BaCaHf2O6 (Amm2)

This crystal was modelled from BaSrTi2O6 (Amm2; itself made from BaTiO3 by substitution) by replacing Sr by Ca, then replacing Ti by Hf.

The geometry is from PBEsol (VASP, 520 eV cutoff) under symmetry constraints. Single-point runs followed with SCAN (VASP). Values from the machine-learned potential SevenNet-0 follow a separate relaxation.

Computing times, on virtual CPUs of a shared server
Method | k-points | One run
PBEsol (VASP) | 9×6×6 | 4.8 min on 1 CPU
SCAN (VASP) | 9×6×6 | 6.7 min on 4 CPUs
SevenNet-0 | n/a | under 1 s on 1 CPU
One run is the wall time to compute the 10-atom cell from scratch, at fixed geometry with those k-points, plus any analysis of its bands, orbitals and charges, which differs between methods.

A machine-learned potential finds that this structure, once disturbed, distorts and gains at least 14 meV per atom.

data_BaCaHf2O6
_symmetry_space_group_name_H-M 'Amm2'
_symmetry_Int_Tables_number 38
_cell_length_a 4.097
_cell_length_b 8.127
_cell_length_c 8.307
_cell_angle_alpha 90
_cell_angle_beta 90
_cell_angle_gamma 90
loop_
_atom_site_label
_atom_site_fract_x
_atom_site_fract_y
_atom_site_fract_z
O1 0 0 0.1954
O2 0.5 0.2351 0.2295
O3 0 0.2113 0.4677
O4 0 0 0.7578
Hf1 0 0.2551 0.2094
Ca1 0.5 0 0.4088
Ba1 0.5 0 0.9648

Ca has 8 O at 2.42 to 2.72 Å; Hf has 6 O at 2.03 to 2.18 Å.

Band gap (eV): PBEsol gives 3.73, SCAN gives 4.30
Formation energy (eV/atom): PBEsol gives −3.440, SevenNet-0 gives −3.371
Volume per atom (Å³): PBEsol gives 13.83, SevenNet-0 gives 14.32
Harmonic-mean electron mass (m_e): PBEsol gives 0.616, SCAN gives 0.627

In PBEsol the gap is indirect; the valence edge is mainly O p; the conduction edge is mainly Hf d.

At 0 K, SevenNet-0 finds a vibration that is very soft or unstable.